Relaxed structures: Ca2LaTaO6

In Ca2LaTaO6, one Ta atom in 7 was replaced by Zr or Mo. All runs used one cell of 70 atoms, in which the atoms and the lattice relaxed.

Ca2LaTaO6 (R-3), relaxed in r2SCAN+D3(BJ)-ATM:
{"group": "R-3", "cell": {"a": 5.915, "c": 14.209}, "sites": [["Ca", "6c", 0, 0, 0.2787], ["La", "3a", 0, 0, 0], ["O", "18f", 0.0224, 0.2817, 0.584], ["Ta", "3b", 0, 0, 0.5]]}

Ca2LaTaO6 (R-3), relaxed in CAM-B3LYP:
{"group": "R-3", "cell": {"a": 5.925, "c": 14.345}, "sites": [["Ca", "6c", 0, 0, 0.2802], ["La", "3a", 0, 0, 0], ["O", "18f", 0.0223, 0.2807, 0.5836], ["Ta", "3b", 0, 0, 0.5]]}

Zr substituting for Ta in Ca2LaTaO6 (R-3), 1 in 7, spin-polarized, relaxed in r2SCAN:
{"group": "R-3", "cell": {"a": 15.704, "c": 14.323}, "sites": [["Ca", "6c", 0, 0, 0.2787], ["Ca", "18f", 0.0473, 0.8095, 0.9457], ["Ca", "18f", 0.0484, 0.8084, 0.3851], ["La", "3a", 0, 0, 0], ["La", "18f", 0.0483, 0.8104, 0.6665], ["O", "18f", 0.0013, 0.6927, 0.0815], ["O", "18f", 0.0217, 0.4511, 0.0831], ["O", "18f", 0.0231, 0.1437, 0.9176], ["O", "18f", 0.0461, 0.1211, 0.5897], ["O", "18f", 0.0487, 0.5024, 0.7482], ["O", "18f", 0.0699, 0.2618, 0.7514], ["O", "18f", 0.0729, 0.1682, 0.2485], ["Ta", "18f", 0.0475, 0.8097, 0.166], ["Zr", "3b", 0, 0, 0.5]]}

Zr substituting for Ta in Ca2LaTaO6 (R-3), 1 in 7, spin-polarized, relaxed in PBEsol:
{"group": "R-3", "cell": {"a": 15.618, "c": 14.259}, "sites": [["Ca", "6c", 0, 0, 0.2799], ["Ca", "18f", 0.0474, 0.2378, 0.9464], ["Ca", "18f", 0.0481, 0.2392, 0.3848], ["La", "3a", 0, 0, 0], ["La", "18f", 0.0482, 0.2379, 0.6667], ["O", "18f", 0.0016, 0.3092, 0.0811], ["O", "18f", 0.022, 0.5707, 0.0825], ["O", "18f", 0.0233, 0.8797, 0.9182], ["O", "18f", 0.0471, 0.9256, 0.59], ["O", "18f", 0.0485, 0.5466, 0.7478], ["O", "18f", 0.0706, 0.8084, 0.7511], ["O", "18f", 0.0725, 0.9047, 0.2491], ["Ta", "18f", 0.0475, 0.2379, 0.166], ["Zr", "3b", 0, 0, 0.5]]}

Zr substituting for Ta in Ca2LaTaO6 (R-3), 1 in 7, spin-polarized, relaxed in r2SCAN+D3(BJ)-ATM:
{"group": "R-3", "cell": {"a": 15.671, "c": 14.277}, "sites": [["Ca", "6c", 0, 0, 0.2781], ["Ca", "18f", 0.0473, 0.8095, 0.9452], ["Ca", "18f", 0.0484, 0.8083, 0.3855], ["La", "3a", 0, 0, 0], ["La", "18f", 0.0483, 0.8104, 0.6665], ["O", "18f", 0.0011, 0.6925, 0.0815], ["O", "18f", 0.0219, 0.4513, 0.0831], ["O", "18f", 0.0233, 0.1437, 0.9175], ["O", "18f", 0.0459, 0.1212, 0.5896], ["O", "18f", 0.0487, 0.5023, 0.7482], ["O", "18f", 0.0701, 0.262, 0.7513], ["O", "18f", 0.0726, 0.168, 0.2485], ["Ta", "18f", 0.0475, 0.8097, 0.166], ["Zr", "3b", 0, 0, 0.5]]}

Zr substituting for Ta in Ca2LaTaO6 (R-3), 1 in 7, spin-polarized, relaxed in CAM-B3LYP:
{"group": "R-3", "cell": {"a": 15.701, "c": 14.413}, "sites": [["Ca", "6c", 0, 0, 0.2785], ["Ca", "18f", 0.0472, 0.8096, 0.9465], ["Ca", "18f", 0.0487, 0.8079, 0.3835], ["La", "3a", 0, 0, 0], ["La", "18f", 0.0485, 0.8099, 0.6677], ["O", "18f", 0.0012, 0.6927, 0.0821], ["O", "18f", 0.0218, 0.4512, 0.0832], ["O", "18f", 0.0229, 0.1437, 0.917], ["O", "18f", 0.0449, 0.1199, 0.589], ["O", "18f", 0.0486, 0.5024, 0.7486], ["O", "18f", 0.0695, 0.2617, 0.7514], ["O", "18f", 0.0731, 0.1684, 0.2484], ["Ta", "18f", 0.0478, 0.8096, 0.1658], ["Zr", "3b", 0, 0, 0.5]]}

Zr substituting for Ta in Ca2LaTaO6 (R-3), 1 in 7, spin-polarized, relaxed in HSE06:
{"group": "R-3", "cell": {"a": 15.671, "c": 14.35}, "sites": [["Ca", "6c", 0, 0, 0.2779], ["Ca", "18f", 0.0472, 0.8095, 0.9461], ["Ca", "18f", 0.0486, 0.808, 0.3842], ["La", "3a", 0, 0, 0], ["La", "18f", 0.0485, 0.8101, 0.6673], ["O", "18f", 0.0005, 0.6925, 0.0818], ["O", "18f", 0.0221, 0.4508, 0.0833], ["O", "18f", 0.0225, 0.1431, 0.9172], ["O", "18f", 0.0458, 0.1203, 0.5892], ["O", "18f", 0.048, 0.5022, 0.7484], ["O", "18f", 0.0697, 0.2613, 0.7514], ["O", "18f", 0.0728, 0.1688, 0.2484], ["Ta", "18f", 0.0477, 0.8095, 0.1659], ["Zr", "3b", 0, 0, 0.5]]}

Mo substituting for Ta in Ca2LaTaO6 (R-3), 1 in 7, spin-polarized, relaxed in r2SCAN:
{"group": "R-3", "cell": {"a": 15.685, "c": 14.199}, "sites": [["Ca", "6c", 0, 0, 0.2854], ["Ca", "18f", 0.0472, 0.237, 0.3902], ["Ca", "18f", 0.0479, 0.2382, 0.9464], ["La", "3a", 0, 0, 0], ["La", "18f", 0.0473, 0.2388, 0.6672], ["Mo", "3b", 0, 0, 0.5], ["O", "18f", 0.0014, 0.3091, 0.0833], ["O", "18f", 0.0218, 0.5703, 0.082], ["O", "18f", 0.0229, 0.8787, 0.9177], ["O", "18f", 0.0488, 0.5477, 0.7508], ["O", "18f", 0.0496, 0.9311, 0.5807], ["O", "18f", 0.0701, 0.8088, 0.7486], ["O", "18f", 0.0737, 0.9072, 0.2526], ["Ta", "18f", 0.0476, 0.2377, 0.1677]]}

Mo substituting for Ta in Ca2LaTaO6 (R-3), 1 in 7, spin-polarized, relaxed in PBEsol:
{"group": "R-3", "cell": {"a": 15.603, "c": 14.135}, "sites": [["Ca", "6c", 0, 0, 0.2864], ["Ca", "18f", 0.0472, 0.2371, 0.3894], ["Ca", "18f", 0.0479, 0.2382, 0.9469], ["La", "3a", 0, 0, 0], ["La", "18f", 0.0473, 0.2387, 0.6669], ["Mo", "3b", 0, 0, 0.5], ["O", "18f", 0.001, 0.3092, 0.0829], ["O", "18f", 0.0222, 0.5704, 0.0816], ["O", "18f", 0.0232, 0.8792, 0.9182], ["O", "18f", 0.0486, 0.5478, 0.7503], ["O", "18f", 0.0496, 0.9309, 0.5808], ["O", "18f", 0.0704, 0.809, 0.7479], ["O", "18f", 0.0733, 0.907, 0.2531], ["Ta", "18f", 0.0475, 0.2376, 0.1677]]}

Mo substituting for Ta in Ca2LaTaO6 (R-3), 1 in 7, spin-polarized, relaxed in r2SCAN+D3(BJ)-ATM:
{"group": "R-3", "cell": {"a": 15.654, "c": 14.153}, "sites": [["Ca", "6c", 0, 0, 0.285], ["Ca", "18f", 0.0471, 0.8104, 0.3908], ["Ca", "18f", 0.0479, 0.8098, 0.9461], ["La", "3a", 0, 0, 0], ["La", "18f", 0.0472, 0.8083, 0.6674], ["Mo", "3b", 0, 0, 0.5], ["O", "18f", 0.0016, 0.6922, 0.0834], ["O", "18f", 0.022, 0.4517, 0.082], ["O", "18f", 0.023, 0.1443, 0.9178], ["O", "18f", 0.0488, 0.5008, 0.7509], ["O", "18f", 0.0499, 0.1188, 0.5806], ["O", "18f", 0.0703, 0.2615, 0.7486], ["O", "18f", 0.0736, 0.1662, 0.2527], ["Ta", "18f", 0.0476, 0.8099, 0.1678]]}

Mo substituting for Ta in Ca2LaTaO6 (R-3), 1 in 7, spin-polarized, relaxed in CAM-B3LYP:
{"group": "R-3", "cell": {"a": 15.676, "c": 14.293}, "sites": [["Ca", "6c", 0, 0, 0.2856], ["Ca", "18f", 0.0473, 0.8101, 0.3887], ["Ca", "18f", 0.0478, 0.8096, 0.9472], ["La", "3a", 0, 0, 0], ["La", "18f", 0.0473, 0.8088, 0.6667], ["Mo", "3b", 0, 0, 0.5], ["O", "18f", 0.0012, 0.6923, 0.0836], ["O", "18f", 0.0217, 0.4515, 0.0826], ["O", "18f", 0.023, 0.1443, 0.9173], ["O", "18f", 0.0485, 0.1176, 0.5807], ["O", "18f", 0.0489, 0.5016, 0.7507], ["O", "18f", 0.0698, 0.2611, 0.7489], ["O", "18f", 0.0737, 0.1667, 0.2519], ["Ta", "18f", 0.0475, 0.8098, 0.1675]]}

Mo substituting for Ta in Ca2LaTaO6 (R-3), 1 in 7, spin-polarized, relaxed in HSE06:
{"group": "R-3", "cell": {"a": 15.651, "c": 14.231}, "sites": [["Ca", "6c", 0, 0, 0.2857], ["Ca", "18f", 0.0472, 0.8102, 0.3894], ["Ca", "18f", 0.0479, 0.8097, 0.9468], ["La", "3a", 0, 0, 0], ["La", "18f", 0.0473, 0.8087, 0.6669], ["Mo", "3b", 0, 0, 0.5], ["O", "18f", 0.0007, 0.6921, 0.0835], ["O", "18f", 0.0219, 0.4512, 0.0824], ["O", "18f", 0.0226, 0.1438, 0.9175], ["O", "18f", 0.0483, 0.5012, 0.7508], ["O", "18f", 0.0495, 0.118, 0.5805], ["O", "18f", 0.0701, 0.2608, 0.7487], ["O", "18f", 0.0736, 0.167, 0.2522], ["Ta", "18f", 0.0475, 0.8099, 0.1676]]}
